Relaxed structures: SrNi4In2

Films of SrNi4In2 with (101) faces were cut to different thicknesses. Each has the bulk's composition, and bare surfaces. Indices refer to the conventional cell of the ordered crystal (I4/mcm). The in-plane lattice was held at the bulk's, and all atoms relaxed.

SrNi4In2 (I4/mcm), relaxed in PBEsol:
{"group": "I4/mcm", "cell": {"a": 7.801, "c": 7.797}, "sites": [["In", "8h", 0.1713, 0.3287, 0], ["Ni", "16l", 0.1235, 0.3765, 0.3421], ["Sr", "4a", 0, 0, 0.25]]}

The (101) surface of SrNi4In2 (I4/mcm), 5.5 Å film, relaxed in r2SCAN:
14
Lattice="6.8113 0.0143 0 -2.255 6.4272 0 0 0 18.1353" pbc="T T F"
Ni 3.661 2.869 6.72
Sr -1.292 5.689 7.287
In 2.111 4.733 7.499
Ni 3.647 0.802 7.757
In 6.023 2.249 7.791
Ni 1.759 2.211 8.212
Ni 3.792 3.182 8.947
Ni 5.295 0.055 9.189
Ni 0.516 1.012 9.924
In 3.063 0.988 10.344
Ni 5.439 2.435 10.378
In 4.72 4.931 10.636
Sr 1.312 3.961 10.848
Ni 5.426 0.368 11.415

The (101) surface of SrNi4In2 (I4/mcm), 5.5 Å film, relaxed in PBEsol:
14
Lattice="6.7553 -0.0001 0 -2.2499 6.3696 0 0 0 18.1353" pbc="T T F"
Ni 3.615 2.852 6.714
Sr -1.325 5.646 7.316
In 2.029 4.681 7.484
Ni 3.617 0.794 7.76
In 5.953 2.224 7.806
Ni 1.732 2.184 8.207
Ni 3.74 3.195 8.946
Ni 3.015 6.361 9.189
Ni 0.518 1.003 9.928
In 3.052 0.963 10.329
Ni 5.388 2.392 10.375
In 4.726 4.875 10.652
Sr 1.325 3.911 10.82
Ni 5.39 0.335 11.421

The (101) surface of SrNi4In2 (I4/mcm), 8.3 Å film, relaxed in r2SCAN:
21
Lattice="6.8113 0.0143 0 -2.255 6.4272 0 0 0 20.8915" pbc="T T F"
Ni 3.83 2.918 6.669
In 2.267 4.801 7.328
Sr -1.199 5.748 7.383
Ni 3.802 0.843 7.694
In -0.699 2.241 7.985
Ni 1.875 2.279 8.06
Ni 3.922 3.26 8.898
Ni 5.304 0.035 9.257
Ni 0.464 1.017 10.147
In 3.05 1.131 10.162
Sr 1.174 4.069 10.446
Ni 5.345 2.397 10.745
In 4.591 4.873 10.73
Ni 5.062 0.206 11.634
Ni -0.503 6.391 11.993
Ni -0.746 4.133 12.832
In 0.075 1.693 12.907
Ni 4.069 5.486 13.198
Sr 3.548 2.39 13.508
In 1.501 5.343 13.564
Ni -0.795 6.189 14.223

The (101) surface of SrNi4In2 (I4/mcm), 8.3 Å film, relaxed in PBEsol:
21
Lattice="6.7553 -0.0001 0 -2.2499 6.3696 0 0 0 20.8915" pbc="T T F"
Ni 3.767 2.899 6.671
In 2.179 4.752 7.326
Sr -1.24 5.71 7.423
Ni 3.75 0.833 7.696
In -0.729 2.242 8.014
Ni 1.829 2.251 8.078
Ni 3.856 3.283 8.899
Ni 3.013 6.362 9.255
Ni 0.471 1.023 10.135
In 3.037 1.136 10.152
Sr 1.165 4.039 10.446
In 4.56 4.838 10.739
Ni 5.307 2.38 10.757
Ni 4.99 0.185 11.637
Ni -0.444 6.324 11.993
Ni -0.742 4.07 12.814
In 0.101 1.655 12.877
Ni 4.037 5.408 13.196
Sr 3.541 2.328 13.469
In 1.5 5.232 13.566
Ni -0.776 6.113 14.221

The (101) surface of SrNi4In2 (I4/mcm), 11.0 Å film, relaxed in r2SCAN:
28
Lattice="6.8113 0.0143 0 -2.255 6.4272 0 0 0 23.6477" pbc="T T F"
Ni 3.757 2.744 6.719
In 2.171 4.635 7.287
Sr -1.28 5.6 7.367
Ni 3.744 0.651 7.696
In 6.022 2.114 7.975
Ni 1.809 2.127 8.089
Ni 3.819 3.245 8.931
Ni 3.053 6.243 9.222
Ni 0.426 0.888 10.125
In 3.026 0.974 10.135
Sr 1.094 3.988 10.443
Ni 5.289 2.247 10.579
In 4.59 4.745 10.859
Ni 5.138 0.079 11.606
Ni -0.588 6.367 12.041
In -0.039 1.701 12.789
Ni -0.738 4.199 13.069
Sr 3.457 2.458 13.205
In 1.525 5.472 13.513
Ni 4.124 5.558 13.523
Ni 1.498 0.202 14.426
Ni 0.731 3.2 14.717
Ni 2.741 4.318 15.558
In -1.472 4.332 15.672
Ni 0.806 5.794 15.951
Sr 5.831 0.845 16.281
In 2.38 1.81 16.361
Ni 0.793 3.702 16.928

The (101) surface of SrNi4In2 (I4/mcm), 11.0 Å film, relaxed in PBEsol:
28
Lattice="6.7553 -0.0001 0 -2.2499 6.3696 0 0 0 23.6477" pbc="T T F"
Ni 3.683 2.709 6.746
In 2.058 4.565 7.284
Sr -1.339 5.553 7.407
Ni 3.668 0.616 7.698
In 5.916 2.09 8.014
Ni 1.75 2.089 8.118
Ni 3.738 3.283 8.951
Ni 2.997 6.124 9.215
Ni 0.408 0.887 10.121
In 2.996 0.979 10.131
Sr 1.064 3.956 10.452
Ni 5.232 2.252 10.604
In 4.536 4.714 10.892
Ni 5.044 0.072 11.594
Ni -0.544 6.302 12.054
In -0.037 1.66 12.756
Ni -0.732 4.122 13.044
Sr 3.436 2.417 13.196
In 1.504 5.394 13.516
Ni 4.092 5.487 13.526
Ni 1.502 0.249 14.432
Ni 0.762 3.091 14.697
Ni 2.75 4.285 15.53
In -1.416 4.284 15.633
Ni 0.831 5.757 15.95
Sr 5.839 0.82 16.241
In 2.441 1.809 16.363
Ni 0.817 3.665 16.902

The (101) surface of SrNi4In2 (I4/mcm), 13.8 Å film, relaxed in r2SCAN:
35
Lattice="6.8113 0.0143 0 -2.255 6.4272 0 0 0 26.4039" pbc="T T F"
Ni 3.836 2.888 6.679
In 2.251 4.769 7.301
Sr -1.208 5.707 7.377
Ni 3.818 0.798 7.673
In -0.71 2.205 7.969
Ni 1.873 2.255 8.034
Ni 3.884 3.294 8.905
Ni 3.081 6.385 9.248
In 3.038 1.061 10.096
Ni 0.468 0.958 10.157
Sr 1.142 4.067 10.447
Ni 5.316 2.301 10.59
In 4.607 4.82 10.824
Ni 5.072 0.134 11.634
Ni -0.467 6.356 12.011
In 0.042 1.706 12.756
Ni -0.683 4.198 13.043
Sr 3.454 2.486 13.202
Ni 4.19 5.583 13.361
In 1.599 5.437 13.647
Ni 1.596 0.064 14.393
Ni 0.697 3.229 14.77
In 5.27 4.351 15.58
Ni 2.658 4.181 15.813
Sr 5.714 0.833 15.957
Ni 0.752 5.589 16.247
In 2.248 1.62 16.308
Ni 0.443 3.42 17.156
Ni 4.072 3.161 17.499
Ni 3.762 0.918 18.37
In 2.32 4.894 18.435
Ni 1.74 2.268 18.731
Sr -1.023 5.576 19.027
In 6.006 2.113 19.103
Ni 3.705 2.98 19.725

The (101) surface of SrNi4In2 (I4/mcm), 13.8 Å film, relaxed in PBEsol:
35
Lattice="6.7553 -0.0001 0 -2.2499 6.3696 0 0 0 26.4039" pbc="T T F"
Ni 3.757 2.867 6.706
In 2.145 4.717 7.314
Sr -1.266 5.672 7.426
Ni 3.745 0.782 7.686
In -0.76 2.21 8.009
Ni 1.812 2.226 8.077
Ni 3.805 3.333 8.931
Ni 3.029 6.287 9.256
Ni 0.461 0.978 10.141
In 3.017 1.077 10.105
Sr 1.115 4.044 10.465
Ni 5.267 2.309 10.623
In 4.554 4.8 10.858
Ni 4.978 0.133 11.644
Ni -0.431 6.309 12.018
In 0.04 1.678 12.74
Ni -0.689 4.144 13.019
Sr 3.426 2.463 13.202
Ni 4.131 5.513 13.385
In 1.563 5.379 13.664
Ni 1.581 0.107 14.386
Ni 0.712 3.151 14.76
In -1.502 4.306 15.546
Ni 2.667 4.148 15.781
Sr 5.686 0.811 15.939
In 2.255 1.616 16.299
Ni 0.763 5.542 16.263
Ni 0.408 3.363 17.147
Ni 4.119 3.11 17.473
Ni 3.739 0.862 18.327
In 2.331 4.802 18.395
Ni 1.734 2.204 18.718
Sr -0.991 5.477 18.978
In 5.977 2.006 19.09
Ni 3.696 2.91 19.698
